Computed properties of Be2SnSiSb4 (I-4)

Be2SnSiSb4 was derived from Be2SnSiAs4 (I-4) by replacing As by Sb.

Method
We optimised the atoms and lattice with plane-wave r2SCAN in VASP, keeping the symmetry. For comparison we relaxed it with the hybrid HSE06 (VASP), PBEsol (VASP) and the machine-learned potential PET-MAD-S 1.6.

Computing times, on virtual CPUs of a shared Intel Xeon server
Method | k-points | One run
r2SCAN (VASP) | 7×7×7 | 3.2 min on 2 CPUs
PBEsol (VASP) | 7×7×7 | 2.3 min on 1 CPU
MS1 (VASP) | 7×7×7 | 3.1 min on 2 CPUs
HSE06 (VASP) | 3×3×3 | 2.1 min on 8 CPUs
PBEsol0 (VASP) | 3×3×3 | 2.7 min on 8 CPUs
PET-MAD-S 1.6 | n/a | under 1 s on 1 CPU
One run is the wall time to compute the 8-atom cell from scratch, at fixed geometry with those k-points, plus any analysis of its bands, orbitals and charges, which differs between methods. Semilocal runs correct the energies, forces and stresses of HSE06 (VASP) and PBEsol0 (VASP) for a coarse k-mesh, and a single run's time leaves them out.

Spin-orbit coupling is left out of the properties listed below, though the crystal holds Sb. The HSE06 k-mesh is coarse, which can put its gap about 0.05 eV off.

Structure
Tetragonal, I-4 (No. 82), with a = 5.955 Å, c = 11.936 Å
Be 2a (0, 0, 0), 2d (1/2, 0, 1/4)
Si 2c (0, 1/2, 1/4)
Sb 8g (0.285, 0.267, 0.3692)
Sn 2b (0, 0, 1/2)

Be has 4 Sb at 2.45 to 2.49 Å; Si has 4 Sb at 2.62 Å; Sn has 4 Sb at 2.80 Å.

Properties
Property | r2SCAN | HSE06 | PBEsol | PET-MAD-S 1.6
Band gap (eV) | 0.23 | 0.54 | 0.00 | n/a
Formation energy (eV/atom) | 0.017 | −0.002 | 0.079 | 0.014
Volume per atom (Å³) | 26.45 | 26.08 | 25.94 | 26.21
Bulk modulus (GPa) | 57 | n/a | 56 | 56
Harmonic-mean electron mass (m_e) | n/a | 0.248 | n/a | n/a
Harmonic-mean hole mass (m_e) | n/a | 0.16 | n/a | n/a
Shear modulus (GPa) | 38 | n/a | 35 | 35
Debye temperature from elasticity (K) | 303 | n/a | 288 | 289

The hybrid PBEsol0 in the program VASP disagrees on the band gap, giving 1.07 eV.

Stability
At 0 K, PBEsol finds no imaginary vibration at the zone centre.